Orthorhombic CuRh3Al4 from first principles

CuRh3Al4 was built from RuRh3Al4 (Pmmm) by replacing Ru by Cu.

The geometry is from r2SCAN (our DFT code, 500 eV cutoff) under symmetry constraints. Values from the hybrid HSE06 (our DFT code) and PBEsol (our DFT code) follow a separate relaxation.

Computing times, on virtual CPUs of a shared AMD EPYC server
Method | k-points | One run
r2SCAN (our DFT code) | 14×10×5 | 85 s on 1 CPU
PBEsol (our DFT code) | 14×10×5 | 58 s on 1 CPU
TPSS (VASP) | 14×10×5 | not given
TM (VASP) | 14×10×5 | not given
OFR2 (VASP) | 14×10×5 | not given
HSE06 (our DFT code) | 11×8×4 | 91 s on 4 CPUs
One run is the wall time to compute the 8-atom cell from scratch, at fixed geometry with those k-points, plus any analysis of its bands, orbitals and charges, which differs between methods.

The resistivity is only the part that phonons cause in a perfect, ordered crystal, by the Boltzmann equation with harmonic phonons and no thermal expansion. In tests, half of 74 compounds measured 1.1 to 2 times r2SCAN's value, or 1.2 to 2.1 times PBEsol's, in part from their defects. A quarter measured more, carbides often several times as much, and a few about a third less than was computed. The mean over directions is the inverse of the mean conductivity, and is near a polycrystal's value. HSE06 tends to make a metal's bands too wide and its moments too large, so a GGA is often nearer to measurement.

{"space_group": "Pmmm (No. 47)", "abc_angstrom": [2.952, 4.217, 8.473], "angles": [90, 90, 90], "sites": [["Al", "1f", 0.5, 0.5, 0], ["Al", "1h", 0.5, 0.5, 0.5], ["Al", "2s", 0.5, 0, 0.2491], ["Cu", "1a", 0, 0, 0], ["Rh", "1c", 0, 0, 0.5], ["Rh", "2r", 0, 0.5, 0.2499]]}

At 0 K, r2SCAN finds no imaginary vibration in a supercell of 192 atoms, though the machine-learned potential SevenNet-l3i5 finds almost no stiffness against one strain.

Property | Method and value
Formation energy (eV/atom) | r2SCAN gives −0.923, HSE06 gives −1.055, PBEsol gives −0.864
Volume per atom (Å³) | r2SCAN gives 13.18, HSE06 gives 13.15, PBEsol gives 13.11
Resistivity from phonons at 300 K (mean over directions), in μΩ cm | r2SCAN gives 13.00, PBEsol gives 12.81
Bulk modulus (GPa) | HSE06 gives 188, PBEsol gives 189

It has no band gap in r2SCAN. It has none in HSE06 either.